Relaxed structures: Sc2Se3

One point defect at a time was put into Sc2Se3: Sc vacancy (site 2 of 3); Sc interstitial. The perfect cell has 40 atoms. Its lattice was held, and the atoms relaxed.

A neutral Sc vacancy (site 2 of 3) in Sc2Se3 (R-3), 40-atom cell, relaxed in r2SCAN:
{"group": "R-3", "cell": {"a": 13.379, "c": 19.095}, "sites": [["Sc", "3a", 0, 0, 0], ["Sc", "6c", 0, 0, 0.1769], ["Sc", "9d", 0, 0.5, 0.5], ["Sc", "9e", 0, 0.5, 0], ["Sc", "18f", 0.0062, 0.5038, 0.1774], ["Se", "18f", 0.003, 0.3281, 0.2468], ["Se", "18f", 0.0039, 0.8295, 0.2462], ["Se", "18f", 0.0042, 0.8416, 0.9139], ["Se", "18f", 0.0117, 0.177, 0.4187]]}

A neutral Sc vacancy (site 2 of 3) in Sc2Se3 (R-3), 40-atom cell, relaxed in PBEsol:
{"group": "R-3", "cell": {"a": 13.185, "c": 18.917}, "sites": [["Sc", "3a", 0, 0, 0], ["Sc", "6c", 0, 0, 0.175], ["Sc", "9d", 0, 0.5, 0.5], ["Sc", "9e", 0, 0.5, 0], ["Sc", "18f", 0.0064, 0.5039, 0.1761], ["Se", "18f", 0.0014, 0.3282, 0.2481], ["Se", "18f", 0.003, 0.8301, 0.2471], ["Se", "18f", 0.0039, 0.8397, 0.9152], ["Se", "18f", 0.0103, 0.1749, 0.418]]}

A neutral Sc interstitial in Sc2Se3 (R-3), 40-atom cell, relaxed in r2SCAN:
{"group": "R3", "cell": {"a": 13.379, "c": 19.095}, "sites": [["Sc", "3a", 0, 0, 0.1751], ["Sc", "3a", 0, 0, 0.4917], ["Sc", "3a", 0, 0, 0.6673], ["Sc", "3a", 0, 0, 0.8336], ["Sc", "3a", 0, 0, 0.9999], ["Sc", "9b", 0.0033, 0.5005, 0.9997], ["Sc", "9b", 0.0043, 0.4985, 0.8234], ["Sc", "9b", 0.1623, 0.8283, 0.8348], ["Sc", "9b", 0.1673, 0.3362, 0.5086], ["Se", "9b", 0.0018, 0.3292, 0.2464], ["Se", "9b", 0.0023, 0.8371, 0.9168], ["Se", "9b", 0.0049, 0.8301, 0.2475], ["Se", "9b", 0.0058, 0.1716, 0.4181], ["Se", "9b", 0.0079, 0.6731, 0.4204], ["Se", "9b", 0.1653, 0.0075, 0.0865], ["Se", "9b", 0.1671, 0.4981, 0.4172], ["Se", "9b", 0.1674, 0.1604, 0.5814]]}

A neutral Sc interstitial in Sc2Se3 (R-3), 40-atom cell, relaxed in PBEsol:
{"group": "R3", "cell": {"a": 13.185, "c": 18.917}, "sites": [["Sc", "3a", 0, 0, 0.0005], ["Sc", "3a", 0, 0, 0.1736], ["Sc", "3a", 0, 0, 0.492], ["Sc", "3a", 0, 0, 0.6668], ["Sc", "3a", 0, 0, 0.8343], ["Sc", "9b", 0.0027, 0.5, 0.9997], ["Sc", "9b", 0.0043, 0.4986, 0.8252], ["Sc", "9b", 0.1623, 0.8278, 0.8351], ["Sc", "9b", 0.167, 0.3362, 0.5066], ["Se", "9b", 0.0005, 0.3298, 0.2477], ["Se", "9b", 0.0014, 0.8356, 0.9177], ["Se", "9b", 0.0035, 0.1701, 0.4168], ["Se", "9b", 0.0036, 0.8309, 0.2491], ["Se", "9b", 0.0061, 0.6717, 0.4191], ["Se", "9b", 0.1663, 0.4993, 0.4166], ["Se", "9b", 0.1667, 0.0071, 0.0854], ["Se", "9b", 0.1672, 0.162, 0.5818]]}
